Relaxed structures: Pd

In pure Pd, a fraction x of the Pd atoms was replaced by Ir. Every composition used one cell of 4 atoms, and the atoms and the lattice relaxed.

IrPd3 (Pm-3m), relaxed in revPBE (SIESTA):
{"group": "Pm-3m", "cell": {"a": 3.933}, "sites": [["Ir", "1a", 0, 0, 0], ["Pd", "3c", 0, 0.5, 0.5]]}

IrPd (P4/mmm), relaxed in r2SCAN (VASP):
{"group": "P4/mmm", "cell": {"a": 2.737, "c": 3.88}, "sites": [["Ir", "1a", 0, 0, 0], ["Pd", "1d", 0.5, 0.5, 0.5]]}

IrPd (P4/mmm), relaxed in revPBE (SIESTA):
{"group": "P4/mmm", "cell": {"a": 2.758, "c": 3.928}, "sites": [["Ir", "1a", 0, 0, 0], ["Pd", "1d", 0.5, 0.5, 0.5]]}

Ir3Pd (Pm-3m), relaxed in revPBE (SIESTA):
{"group": "Pm-3m", "cell": {"a": 3.896}, "sites": [["Ir", "3d", 0, 0, 0.5], ["Pd", "1b", 0.5, 0.5, 0.5]]}
